Relaxed structures: La2AgCu3As4

In La2AgCu3As4, one As atom in 12 (site 2 of 3) was replaced by Zn or Ge. All runs used one cell of 30 atoms, in which the atoms and the lattice relaxed.

La2AgCu3As4 (C222), relaxed in r2SCAN:
{"group": "C222", "cell": {"a": 6.245, "b": 6.273, "c": 9.868}, "sites": [["Ag", "2b", 0, 0.5, 0], ["As", "2c", 0, 0.5, 0.5], ["As", "2d", 0, 0, 0.5], ["As", "4k", 0.25, 0.25, 0.8541], ["Cu", "2a", 0, 0, 0], ["Cu", "4k", 0.25, 0.25, 0.6129], ["La", "4k", 0.25, 0.25, 0.2631]]}

La2AgCu3As4 (C222), relaxed in PBEsol:
{"group": "C222", "cell": {"a": 6.168, "b": 6.188, "c": 9.769}, "sites": [["Ag", "2b", 0, 0.5, 0], ["As", "2c", 0, 0.5, 0.5], ["As", "2d", 0, 0, 0.5], ["As", "4k", 0.25, 0.25, 0.8556], ["Cu", "2a", 0, 0, 0], ["Cu", "4k", 0.25, 0.25, 0.6148], ["La", "4k", 0.25, 0.25, 0.2607]]}

Zn substituting for As (site 2 of 3) in La2AgCu3As4 (C222), 1 in 12, relaxed in r2SCAN:
{"group": "C222", "cell": {"a": 6.144, "b": 18.472, "c": 10.11}, "sites": [["Ag", "2b", 0, 0.5, 0], ["Ag", "4g", 0, 0.171, 0], ["As", "2c", 0, 0.5, 0.5], ["As", "4h", 0, 0.1567, 0.5], ["As", "4h", 0, 0.3347, 0.5], ["As", "4k", 0.25, 0.25, 0.1535], ["As", "8l", 0.2498, 0.0847, 0.8556], ["Cu", "2a", 0, 0, 0], ["Cu", "4g", 0, 0.3326, 0], ["Cu", "4k", 0.25, 0.25, 0.3911], ["Cu", "8l", 0.2436, 0.4197, 0.6203], ["La", "4k", 0.25, 0.25, 0.734], ["La", "8l", 0.2464, 0.0828, 0.2573], ["Zn", "2d", 0, 0, 0.5]]}

Zn substituting for As (site 2 of 3) in La2AgCu3As4 (C222), 1 in 12, relaxed in PBEsol:
{"group": "C222", "cell": {"a": 6.077, "b": 18.234, "c": 9.994}, "sites": [["Ag", "2b", 0, 0.5, 0], ["Ag", "4g", 0, 0.1701, 0], ["As", "2c", 0, 0.5, 0.5], ["As", "4h", 0, 0.1583, 0.5], ["As", "4h", 0, 0.3349, 0.5], ["As", "4k", 0.25, 0.25, 0.151], ["As", "8l", 0.2496, 0.0844, 0.8567], ["Cu", "2a", 0, 0, 0], ["Cu", "4g", 0, 0.3324, 0], ["Cu", "4k", 0.25, 0.25, 0.3887], ["Cu", "8l", 0.2449, 0.4193, 0.6215], ["La", "4k", 0.25, 0.25, 0.7369], ["La", "8l", 0.2475, 0.083, 0.2559], ["Zn", "2d", 0, 0, 0.5]]}

Ge substituting for As (site 2 of 3) in La2AgCu3As4 (C222), 1 in 12, relaxed in r2SCAN:
{"group": "C222", "cell": {"a": 6.23, "b": 18.592, "c": 9.976}, "sites": [["Ag", "2b", 0, 0.5, 0], ["Ag", "4g", 0, 0.1688, 0], ["As", "2c", 0, 0.5, 0.5], ["As", "4h", 0, 0.163, 0.5], ["As", "4h", 0, 0.3346, 0.5], ["As", "4k", 0.25, 0.25, 0.1496], ["As", "8l", 0.2499, 0.416, 0.855], ["Cu", "2a", 0, 0, 0], ["Cu", "4g", 0, 0.3326, 0], ["Cu", "4k", 0.25, 0.25, 0.3891], ["Cu", "8l", 0.249, 0.418, 0.6163], ["Ge", "2d", 0, 0, 0.5], ["La", "4k", 0.25, 0.25, 0.7349], ["La", "8l", 0.2483, 0.0829, 0.26]]}

Ge substituting for As (site 2 of 3) in La2AgCu3As4 (C222), 1 in 12, relaxed in PBEsol:
{"group": "C222", "cell": {"a": 6.134, "b": 18.388, "c": 9.884}, "sites": [["Ag", "2b", 0, 0.5, 0], ["Ag", "4g", 0, 0.1684, 0], ["As", "2c", 0, 0.5, 0.5], ["As", "4h", 0, 0.1636, 0.5], ["As", "4h", 0, 0.3346, 0.5], ["As", "4k", 0.25, 0.25, 0.1478], ["As", "8l", 0.2499, 0.4161, 0.8563], ["Cu", "2a", 0, 0, 0], ["Cu", "4g", 0, 0.3326, 0], ["Cu", "4k", 0.25, 0.25, 0.3869], ["Cu", "8l", 0.2493, 0.4178, 0.6181], ["Ge", "2d", 0, 0, 0.5], ["La", "4k", 0.25, 0.25, 0.7381], ["La", "8l", 0.2486, 0.0831, 0.2576]]}
